Relaxed structures: Sc3TiN4

One point defect at a time was put into Sc3TiN4: Sc vacancy (site 1 of 2); Ti-on-Sc antisite (site 1 of 2); N interstitial. The perfect cell has 32 atoms. Its lattice was held, and the atoms relaxed.

Sc3TiN4 (Cmmm), relaxed in r2SCAN+rVV10:
{"group": "Cmmm", "cell": {"a": 6.251, "b": 8.814, "c": 3.115}, "sites": [["N", "4h", 0.2399, 0.5, 0.5], ["N", "4i", 0, 0.2561, 0], ["Sc", "2a", 0, 0, 0], ["Sc", "4f", 0.25, 0.25, 0.5], ["Ti", "2b", 0, 0.5, 0]]}

A neutral Sc vacancy (site 1 of 2) in Sc3TiN4 (Cmmm), 32-atom cell, relaxed in r2SCAN:
{"group": "Immm", "cell": {"a": 6.263, "b": 8.831, "c": 12.486}, "sites": [["N", "4g", 0, 0.2727, 0], ["N", "4h", 0, 0.2598, 0.5], ["N", "8l", 0, 0.2537, 0.2484], ["N", "8m", 0.222, 0.5, 0.3674], ["N", "8m", 0.245, 0.5, 0.1243], ["Sc", "2c", 0, 0, 0.5], ["Sc", "4i", 0, 0, 0.2487], ["Sc", "16o", 0.245, 0.2462, 0.1229], ["Ti", "2b", 0, 0.5, 0.5], ["Ti", "2d", 0, 0.5, 0], ["Ti", "4j", 0, 0.5, 0.2538]]}

A neutral Sc vacancy (site 1 of 2) in Sc3TiN4 (Cmmm), 32-atom cell, relaxed in PBEsol:
{"group": "Immm", "cell": {"a": 6.219, "b": 8.769, "c": 12.397}, "sites": [["N", "4g", 0, 0.2719, 0], ["N", "4h", 0, 0.2594, 0.5], ["N", "8l", 0, 0.2539, 0.2485], ["N", "8m", 0.223, 0.5, 0.368], ["N", "8m", 0.2446, 0.5, 0.1244], ["Sc", "2c", 0, 0, 0.5], ["Sc", "4i", 0, 0, 0.2485], ["Sc", "16o", 0.2453, 0.2462, 0.1229], ["Ti", "2b", 0, 0.5, 0.5], ["Ti", "2d", 0, 0.5, 0], ["Ti", "4j", 0, 0.5, 0.2531]]}

A neutral Sc vacancy (site 1 of 2) in Sc3TiN4 (Cmmm), 32-atom cell, relaxed in r2SCAN+rVV10:
{"group": "Immm", "cell": {"a": 6.251, "b": 8.814, "c": 12.461}, "sites": [["N", "4g", 0, 0.2723, 0], ["N", "4h", 0, 0.2596, 0.5], ["N", "8l", 0, 0.2538, 0.2485], ["N", "8m", 0.2224, 0.5, 0.3676], ["N", "8m", 0.2447, 0.5, 0.1243], ["Sc", "2c", 0, 0, 0.5], ["Sc", "4i", 0, 0, 0.2485], ["Sc", "16o", 0.2451, 0.2461, 0.1228], ["Ti", "2b", 0, 0.5, 0.5], ["Ti", "2d", 0, 0.5, 0], ["Ti", "4j", 0, 0.5, 0.2535]]}

A neutral Ti-on-Sc antisite (site 1 of 2) in Sc3TiN4 (Cmmm), 32-atom cell, relaxed in r2SCAN:
{"group": "Immm", "cell": {"a": 6.263, "b": 8.831, "c": 12.486}, "sites": [["N", "4g", 0, 0.2496, 0], ["N", "4h", 0, 0.2563, 0.5], ["N", "8l", 0, 0.2563, 0.2499], ["N", "8m", 0.2391, 0.5, 0.1252], ["N", "8m", 0.2461, 0.5, 0.3778], ["Sc", "2c", 0, 0, 0.5], ["Sc", "4i", 0, 0, 0.2492], ["Sc", "16o", 0.2491, 0.2488, 0.1246], ["Ti", "2a", 0, 0, 0], ["Ti", "2b", 0, 0.5, 0.5], ["Ti", "2d", 0, 0.5, 0], ["Ti", "4j", 0, 0.5, 0.2495]]}

A neutral Ti-on-Sc antisite (site 1 of 2) in Sc3TiN4 (Cmmm), 32-atom cell, relaxed in PBEsol:
{"group": "Immm", "cell": {"a": 6.219, "b": 8.769, "c": 12.397}, "sites": [["N", "4g", 0, 0.2495, 0], ["N", "4h", 0, 0.2564, 0.5], ["N", "8l", 0, 0.2563, 0.25], ["N", "8m", 0.2388, 0.5, 0.1252], ["N", "8m", 0.2461, 0.5, 0.3779], ["Sc", "2c", 0, 0, 0.5], ["Sc", "4i", 0, 0, 0.2492], ["Sc", "16o", 0.2492, 0.249, 0.1247], ["Ti", "2a", 0, 0, 0], ["Ti", "2b", 0, 0.5, 0.5], ["Ti", "2d", 0, 0.5, 0], ["Ti", "4j", 0, 0.5, 0.2498]]}

A neutral Ti-on-Sc antisite (site 1 of 2) in Sc3TiN4 (Cmmm), 32-atom cell, relaxed in r2SCAN+rVV10:
{"group": "Immm", "cell": {"a": 6.251, "b": 8.814, "c": 12.461}, "sites": [["N", "4g", 0, 0.2497, 0], ["N", "4h", 0, 0.2563, 0.5], ["N", "8l", 0, 0.2563, 0.2499], ["N", "8m", 0.2392, 0.5, 0.1252], ["N", "8m", 0.246, 0.5, 0.3778], ["Sc", "2c", 0, 0, 0.5], ["Sc", "4i", 0, 0, 0.2492], ["Sc", "16o", 0.2491, 0.2489, 0.1247], ["Ti", "2a", 0, 0, 0], ["Ti", "2b", 0, 0.5, 0.5], ["Ti", "2d", 0, 0.5, 0], ["Ti", "4j", 0, 0.5, 0.2498]]}

A neutral N interstitial in Sc3TiN4 (Cmmm), 32-atom cell, relaxed in r2SCAN:
{"group": "Imm2", "cell": {"a": 8.831, "b": 12.486, "c": 6.263}, "sites": [["N", "2a", 0, 0, 0.2677], ["N", "2a", 0, 0, 0.7464], ["N", "2b", 0, 0.5, 0.2667], ["N", "4d", 0, 0.2421, 0.7438], ["N", "4d", 0, 0.2422, 0.2649], ["N", "4d", 0, 0.4462, 0.7484], ["N", "8e", 0.2433, 0.1246, 0.5102], ["N", "8e", 0.2454, 0.3725, 0.5035], ["Sc", "4c", 0.2388, 0.5, 0.7567], ["Sc", "4c", 0.2454, 0.5, 0.2595], ["Sc", "4d", 0, 0.1214, 0.0057], ["Sc", "4d", 0, 0.3662, 0.027], ["Sc", "8e", 0.2478, 0.2506, 0.7577], ["Ti", "4d", 0, 0.1182, 0.5073], ["Ti", "4d", 0, 0.3559, 0.5033]]}

A neutral N interstitial in Sc3TiN4 (Cmmm), 32-atom cell, relaxed in PBEsol:
{"group": "Imm2", "cell": {"a": 8.769, "b": 12.397, "c": 6.219}, "sites": [["N", "2a", 0, 0, 0.2677], ["N", "2a", 0, 0, 0.7463], ["N", "2b", 0, 0.5, 0.2684], ["N", "4d", 0, 0.2416, 0.2648], ["N", "4d", 0, 0.2421, 0.7441], ["N", "4d", 0, 0.4463, 0.7482], ["N", "8e", 0.2434, 0.1246, 0.5102], ["N", "8e", 0.2454, 0.3725, 0.5037], ["Sc", "4c", 0.2397, 0.5, 0.7569], ["Sc", "4c", 0.2455, 0.5, 0.2596], ["Sc", "4d", 0, 0.1213, 0.0056], ["Sc", "4d", 0, 0.3659, 0.0272], ["Sc", "8e", 0.2479, 0.2506, 0.7576], ["Ti", "4d", 0, 0.1184, 0.5073], ["Ti", "4d", 0, 0.3558, 0.5019]]}

A neutral N interstitial in Sc3TiN4 (Cmmm), 32-atom cell, relaxed in r2SCAN+rVV10:
{"group": "Imm2", "cell": {"a": 8.814, "b": 12.461, "c": 6.251}, "sites": [["N", "2a", 0, 0, 0.7475], ["N", "2b", 0, 0.5, 0.2687], ["N", "2b", 0, 0.5, 0.7476], ["N", "4d", 0, 0.0539, 0.2665], ["N", "4d", 0, 0.2579, 0.2712], ["N", "4d", 0, 0.2579, 0.7501], ["N", "8e", 0.2433, 0.3753, 0.5049], ["N", "8e", 0.2454, 0.1274, 0.5117], ["Sc", "4c", 0.2389, 0, 0.2584], ["Sc", "4c", 0.2456, 0, 0.7557], ["Sc", "4d", 0, 0.1339, 0.9881], ["Sc", "4d", 0, 0.3786, 0.0093], ["Sc", "8e", 0.2477, 0.2493, 0.2575], ["Ti", "4d", 0, 0.1436, 0.5127], ["Ti", "4d", 0, 0.3817, 0.5078]]}
